K2RuOsO2Cl8 (P-1)

This crystal was modelled from KOsOCl4 (C2/m) by replacing 50% of the Os by Ru in an ordered pattern.

Method
Structure relaxed by r2SCAN+D3(BJ) in the program VASP. Also run on that structure: OFR2 (VASP). Relaxed separately: rev-vdW-DF2 (VASP).

Computing times, on virtual CPUs of a shared Intel Xeon server
Method | k-points | One run
r2SCAN+D3(BJ) (VASP) | 6×5×5 | not given
rev-vdW-DF2 (VASP) | 6×5×5 | not given
OFR2 (VASP) | 6×5×5 | not given
HSE06+D3(BJ) (VASP) | 4×3×3 | not given
PBEsol+DMFT (w2dynamics) | 6×6×6 | 14 min on 16 CPUs
One run is the wall time to compute the 14-atom cell from scratch, at fixed geometry with those k-points, plus any analysis of its bands, orbitals and charges, which differs between methods. DMFT's k-points and times are for primitive cells, which can have fewer atoms, and one run covers its bands and all the iterations of its loop.

r2SCAN+D3(BJ) tends to overstate a metal's moments. r2SCAN+D3(BJ) often misses the gap of magnetic compounds like this one. OFR2 is an orbital-free form of r2SCAN, made for metals, which takes the density's Laplacian in place of the kinetic energy density. The density of states is a broadened average over interpolated bands, and can be 20% or more from the value at the Fermi level itself. The spins were started parallel, and another order may lie lower.

Structure
The crystal is triclinic, P-1 (No. 2), with a = 6.331 Å, b = 7.425 Å, c = 8.050 Å, α = 103.3°, β = 112.3°, γ = 107.1°. Its sites are O 2i (0.501, 0.259, 0.500); Cl 2i (0.509, 0.078, 0.802), 2i (0.488, 0.421, 0.193), 2i (0.064, 0.852, 0.343), 2i (0.056, 0.347, 0.337); K 1a (0, 0, 0), 1c (0, 1/2, 0); Ru 1f (1/2, 0, 1/2); Os 1h (1/2, 1/2, 1/2).

Stability
Its r2SCAN+D3(BJ) energy of mixing from KOsOCl4 and KRuOCl4 in the C2/m structure is −26 meV/atom.

Properties
Property | r2SCAN+D3(BJ) | rev-vdW-DF2 | OFR2
Formation energy (eV/atom) | −1.248 | −1.174 | n/a
Spin moment per atom (μB) | 0.13 | 0.14 | 0.14
Volume per atom (Å³) | 22.05 | 21.95 | n/a
Density of states within 0.4 eV of E_F (states/eV per atom) | 0.40 | 0.55 | 0.49

It has no band gap in r2SCAN+D3(BJ), and the states at the Fermi level are mainly Cl p, Os d and Ru d. Dynamical mean-field theory (PBEsol+DMFT in w2dynamics; U = 4.8 eV and J = 0.62 eV on Ru d; a static U of 4 eV on Cl p and 8 eV on O p) describes the paramagnet at 600 K. Such results depend on U and J, and some true Mott insulators stay metals. The paramagnet is a bad metal, in which d electrons of Ru scatter too strongly to form quasiparticles, so it has no mass enhancement. It has unscreened d moments of up to 1.3 μB.